Relaxed structures: PtSeTe

One point defect at a time was put into a sheet of PtSeTe: Se vacancy (site 1 of 3); Se-on-Pt antisite (site 3 of 3); Te vacancy (site 1 of 3). The perfect cell has 36 atoms. Its lattice was held, and the atoms relaxed.

A sheet of PtSeTe, relaxed in PBE (GPAW):
36
Lattice="7.8269 0 0 -3.9134 6.7783 0 0 0 25.6318" pbc="T T F"
Se 0 0 5.917
Se 3.913 0 5.917
Se -1.957 3.389 5.917
Se 1.957 3.389 5.917
Pt 0 2.259 7.206
Pt 3.913 2.259 7.206
Pt -1.957 5.649 7.206
Pt 1.957 5.649 7.206
Te 1.957 1.13 8.578
Te 5.87 1.13 8.578
Te 0 4.519 8.578
Te 3.913 4.519 8.578
Se 0 0 11.122
Se 3.913 0 11.122
Se -1.957 3.389 11.122
Se 1.957 3.389 11.122
Pt 0 2.259 12.392
Pt 3.913 2.259 12.392
Pt -1.957 5.649 12.392
Pt 1.957 5.649 12.392
Te 1.957 1.13 13.807
Te 5.87 1.13 13.807
Te 0 4.519 13.807
Te 3.913 4.519 13.807
Te 0 0 17.286
Te 3.913 0 17.286
Te -1.957 3.389 17.286
Te 1.957 3.389 17.286
Pt 0 2.259 18.666
Pt 3.913 2.259 18.666
Pt -1.957 5.649 18.666
Pt 1.957 5.649 18.666
Se 1.957 1.13 19.954
Se 5.87 1.13 19.954
Se 0 4.519 19.954
Se 3.913 4.519 19.954

A neutral Se vacancy (site 1 of 3) in a sheet of PtSeTe, 36-atom cell, relaxed in PBE (GPAW):
35
Lattice="7.8269 0 0 -3.9134 6.7783 0 0 0 25.6318" pbc="T T F"
Se -1.92 3.411 5.777
Se 1.92 3.411 5.777
Se 0 6.735 5.777
Pt 3.913 2.259 7.021
Pt 0 2.391 7.117
Pt -1.842 5.583 7.117
Pt 1.842 5.583 7.117
Te 1.934 1.117 8.366
Te 5.893 1.117 8.366
Te 3.913 4.545 8.366
Te 0 4.519 8.716
Se 0 0 11.131
Se -1.932 3.403 11.113
Se 1.932 3.403 11.113
Se 0 6.75 11.113
Pt 0 2.255 12.414
Pt 3.913 2.259 12.375
Pt -1.961 5.651 12.414
Pt 1.961 5.651 12.414
Te 1.972 1.138 13.804
Te 5.855 1.138 13.804
Te 0 4.519 13.815
Te 3.913 4.502 13.804
Te 0 0 17.353
Te 3.913 0 17.356
Te -1.957 3.389 17.356
Te 1.957 3.389 17.356
Pt 0 2.26 18.736
Pt 3.913 2.259 18.736
Pt -1.956 5.648 18.736
Pt 1.956 5.648 18.736
Se 1.956 1.13 20.022
Se 5.87 1.13 20.022
Se 0 4.519 20.022
Se 3.913 4.519 20.022

A neutral Se-on-Pt antisite (site 3 of 3) in a sheet of PtSeTe, 36-atom cell, relaxed in PBE (GPAW):
36
Lattice="7.8269 0 0 -3.9134 6.7783 0 0 0 25.6318" pbc="T T F"
Se 0 0 5.924
Se 3.913 0 5.923
Se -1.957 3.389 5.924
Se 1.957 3.389 5.924
Pt 0 2.259 7.214
Pt 3.913 2.259 7.213
Pt -1.957 5.649 7.213
Pt 1.957 5.649 7.213
Te 1.958 1.129 8.586
Te 5.869 1.129 8.586
Te 0 4.521 8.586
Te 3.913 4.519 8.586
Se 3.913 0 11.149
Se 1.958 3.39 11.16
Se 5.869 3.39 11.16
Se 3.913 6.777 11.16
Pt 0 2.259 12.433
Pt 3.913 2.259 12.426
Pt -1.956 5.649 12.426
Pt 1.956 5.649 12.426
Te 1.961 1.127 13.84
Te 5.866 1.127 13.84
Te 0 4.524 13.84
Te 3.913 4.519 13.852
Te 2.013 3.421 17.135
Te 5.814 3.421 17.135
Te 3.913 6.714 17.135
Te 3.913 0 17.196
Pt 3.913 2.243 18.607
Pt -1.942 5.657 18.607
Pt 1.942 5.657 18.607
Se 0 2.259 18.751
Se 3.913 4.519 19.896
Se 2.16 1.012 20.015
Se 5.667 1.012 20.015
Se 0 4.753 20.015

A neutral Te vacancy (site 1 of 3) in a sheet of PtSeTe, 36-atom cell, relaxed in PBE (GPAW):
35
Lattice="7.8269 0 0 -3.9134 6.7783 0 0 0 25.6318" pbc="T T F"
Se 0.037 0.021 5.812
Se 3.876 0.021 5.812
Se 1.957 3.346 5.812
Se -1.957 3.389 5.848
Pt -0.012 2.266 7.006
Pt 3.926 2.266 7.006
Pt -1.957 5.634 7.006
Pt 1.957 5.649 7.058
Te 5.87 1.134 8.433
Te -0.004 4.517 8.433
Te 3.917 4.517 8.433
Se 1.957 3.399 11.044
Se 0.009 6.773 11.044
Se 3.905 6.773 11.044
Se -1.957 3.389 11.062
Pt -0.006 2.263 12.329
Pt 3.919 2.263 12.329
Pt -1.957 5.642 12.329
Pt 1.957 5.649 12.335
Te 1.957 1.13 13.717
Te 5.87 1.123 13.736
Te 0.006 4.522 13.736
Te 3.908 4.522 13.736
Te -0.001 0 17.445
Te 3.914 0 17.445
Te -1.957 3.389 17.443
Te 1.957 3.39 17.445
Pt 0 2.26 18.827
Pt 3.914 2.26 18.827
Pt -1.957 5.648 18.827
Pt 1.957 5.649 18.828
Se 1.957 1.13 20.111
Se 5.87 1.13 20.113
Se 0 4.519 20.113
Se 3.914 4.519 20.113
